Computed properties of BaHfInGe2 (Cmmm)

The starting structure is that of Ce2InGe2 (P4/mbm), with Ce replaced by equal parts of Ba and Hf in one ordered arrangement.

We optimised the atoms and lattice with plane-wave PBE in VASP, keeping the symmetry. For comparison we relaxed it with the machine-learned potential PET-OMAD-S.

Computing times, on virtual CPUs of a shared server
Method | k-points | One run
PBE (VASP) | 4×4×9 | 3.1 min on 4 CPUs
PET-OMAD-S | n/a | under 1 s on 1 CPU
One run is the wall time to compute the 10-atom cell from scratch, at fixed geometry with those k-points, plus any analysis of its bands, orbitals and charges, which differs between methods.

A machine-learned potential finds that this structure, once disturbed, distorts and gains at least 37 meV per atom. The density of states is a broadened average over interpolated bands, and can be 20% or more from the value at the Fermi level itself.

The crystal is orthorhombic (Cmmm). Its primitive cell in POSCAR format:
BaHfInGe2
1.0
5.7913 -5.6082 0
5.7913 5.6082 0
0 0 3.9486
Ge In Ba Hf
4 2 2 2
Direct
0.1856 0.1856 0
0.8144 0.8144 0
0.6125 0.3875 0
0.3875 0.6125 0
0 0.5 0
0.5 0 0
0.1559 0.8441 0.5
0.8441 0.1559 0.5
0.3531 0.3531 0.5
0.6469 0.6469 0.5

Property | Method and value
Formation energy (eV/atom) | PBE gives −0.319, PET-OMAD-S gives −0.377
Volume per atom (Å³) | PBE gives 25.65, PET-OMAD-S gives 24.26
Bulk modulus (GPa) | PET-OMAD-S gives 57
Density of states at E_F (states/eV per atom) | PBE gives 0.39

It has no band gap in PBE, and the states at the Fermi level are mainly Hf d and Ge p.

At 0 K, PET-OMAD-S finds no imaginary vibration in a supercell of 20 atoms.